CdAgCu (Imma)

This crystal was modelled from MgAgCu (Imma; itself made from MgCu2 by substitution) by replacing Mg by Cd.

How was it computed?
PBEsol: plane-wave DFT (GPAW), gave the structure
PET-MAD-S 1.6: machine-learned potential, relaxed for itself

Computing times, on virtual CPUs of a shared server
Method | k-points | One run
PBEsol (GPAW) | 11×11×11 | 2 min on 8 CPUs
r2SCAN (VASP) | 11×11×11 | not given
PET-MAD-S 1.6 | n/a | under 1 s on 1 CPU
One run is the wall time to compute the 6-atom cell from scratch, at fixed geometry with those k-points, plus any analysis of its bands, orbitals and charges, which differs between methods.

A machine-learned potential finds that this structure, once disturbed, distorts and gains at least 18 meV per atom. The density of states is a broadened average over interpolated bands, and can be 20% or more from the value at the Fermi level itself.

Where are the atoms?
data_CdAgCu
_symmetry_space_group_name_H-M 'Imma'
_symmetry_Int_Tables_number 74
_cell_length_a 4.958
_cell_length_b 5.532
_cell_length_c 7.166
_cell_angle_alpha 90
_cell_angle_beta 90
_cell_angle_gamma 90
loop_
_atom_site_label
_atom_site_fract_x
_atom_site_fract_y
_atom_site_fract_z
Cd1 0 0.25 0.3816
Cu1 0.25 0.25 0.75
Ag1 0 0 0

What does the calculation predict?
Formation energy (eV/atom): PBEsol gives 0.049, PET-MAD-S 1.6 gives 0.062
Volume per atom (Å³): PBEsol gives 16.38, PET-MAD-S 1.6 gives 16.70
Bulk modulus (GPa): PET-MAD-S 1.6 gives 89
Density of states at E_F (states/eV per atom): PBEsol gives 0.34

It has no band gap in PBEsol. Local-orbital optB88-vdW in the program CP2K has no result, as its relaxation didn't settle in 14 steps.

What is known of its stability?
At 0 K, PET-MAD-S 1.6 finds it unstable, with imaginary vibration at the zone centre (down to 39i cm⁻¹). In PBEsol it is unstable against its elements.